Crystal record: Hf3NbC2Si2 (P-6m2)

This crystal was derived from Hf3NbC2Si2 (P3m1; itself made from Ti3NbAl2C2 by substitution) by rearranging the Nb and Hf atoms into a pattern of space group P-6m2.

r2SCAN: meta-GGA DFT (VASP), gave the structure
PBEsol: plane-wave DFT (GPAW), relaxed for itself
PET-MAD-S 1.6: machine-learned potential, relaxed for itself

Computing times, on virtual CPUs of a shared Intel Xeon server
Method | k-points | One run
r2SCAN (VASP) | 10×10×1 | not given
PBEsol (GPAW) | 10×10×1 | 1.9 min on 4 CPUs
PET-MAD-S 1.6 | n/a | under 1 s on 1 CPU
One run is the wall time to compute the 16-atom cell from scratch, at fixed geometry with those k-points, plus any analysis of its bands, orbitals and charges, which differs between methods.

The formation energy's elemental references include diamond-cubic C. Optical values are for the mean permittivity over polarisations, from direct transitions, broadened by 0.1 eV or more, and lack excitons, local fields and phonons. They have a k-mesh of their own (14×14×2), which can leave them a few per cent off. Free electrons have Gaussian fillings of 0.2 eV here, and an assumed damping of 0.1 eV. In tests on known metals, the reflectance of orange or red light was typically 5 points off, but up to 30 in coloured ones such as copper and gold.

Property | Method and value
Formation energy (eV/atom) | r2SCAN gives −0.825, PBEsol gives −0.802, PET-MAD-S 1.6 gives −0.815
Volume per atom (Å³) | r2SCAN gives 15.01, PBEsol gives 14.80, PET-MAD-S 1.6 gives 15.09
Reflectance at 589 nm (%) | r2SCAN gives 50.2, PBEsol gives 47.6
Refractive index at 589 nm | r2SCAN gives 3.46, PBEsol gives 3.24

It has no band gap in r2SCAN, and the states at the Fermi level are mainly Hf d and Nb d.

At 0 K, PET-MAD-S 1.6 finds it unstable, with imaginary vibration in a supercell of 64 atoms (down to 162i cm⁻¹). In r2SCAN another ordering, of space group P-3m1, lies 3 meV/atom lower.

data_Hf3NbC2Si2
_symmetry_space_group_name_H-M 'P-6m2'
_symmetry_Int_Tables_number 187
_cell_length_a 3.249
_cell_length_b 3.249
_cell_length_c 26.261
_cell_angle_alpha 90
_cell_angle_beta 90
_cell_angle_gamma 120
loop_
_atom_site_label
_atom_site_fract_x
_atom_site_fract_y
_atom_site_fract_z
C1 0.3333 0.6667 0.118
C2 0.3333 0.6667 0.3722
Si1 0 0 0.2447
Si2 0.6667 0.3333 0
Si3 0.6667 0.3333 0.5
Nb1 0 0 0.0713
Hf1 0 0 0.4205
Hf2 0.6667 0.3333 0.1655
Hf3 0.6667 0.3333 0.3239